Relaxed structures: BiSbSe2Te

The amount of As in BiSbSe2Te was varied, by putting it in place of one Te atom in cells of 35 and 20 atoms. In each cell the atoms and the lattice relaxed.

As substituting for Te in BiSbSe2Te (R3m), 14.3% As, relaxed in PBE+D3(BJ) (VASP):
{"group": "R3", "cell": {"a": 10.956, "c": 28.739}, "sites": [["As", "3a", 0, 0, 0.005], ["Bi", "3a", 0, 0, 0.5926], ["Bi", "9b", 0.0491, 0.8093, 0.2604], ["Bi", "9b", 0.1479, 0.4361, 0.5985], ["Sb", "3a", 0, 0, 0.4095], ["Sb", "9b", 0.0448, 0.8195, 0.0665], ["Sb", "9b", 0.1419, 0.4249, 0.4072], ["Se", "3a", 0, 0, 0.2058], ["Se", "3a", 0, 0, 0.7917], ["Se", "9b", 0.046, 0.8078, 0.4577], ["Se", "9b", 0.0469, 0.8103, 0.8738], ["Se", "9b", 0.1352, 0.4268, 0.2072], ["Se", "9b", 0.1452, 0.4317, 0.7893], ["Te", "9b", 0.0467, 0.8112, 0.6689], ["Te", "9b", 0.1444, 0.4311, 0.0025]]}

As substituting for Te in BiSbSe2Te (R3m), 25% As, relaxed in PBE+D3(BJ) (VASP):
{"group": "R3m", "cell": {"a": 8.237, "c": 28.556}, "sites": [["As", "3a", 0, 0, 0.9947], ["Bi", "3a", 0, 0, 0.4086], ["Bi", "9b", 0.1727, 0.3454, 0.7358], ["Sb", "3a", 0, 0, 0.5929], ["Sb", "9b", 0.0128, 0.5064, 0.5974], ["Se", "3a", 0, 0, 0.2116], ["Se", "3a", 0, 0, 0.7894], ["Se", "9b", 0.0042, 0.5021, 0.7955], ["Se", "9b", 0.1685, 0.3369, 0.5415], ["Te", "9b", 0.0007, 0.5004, 0.9974]]}
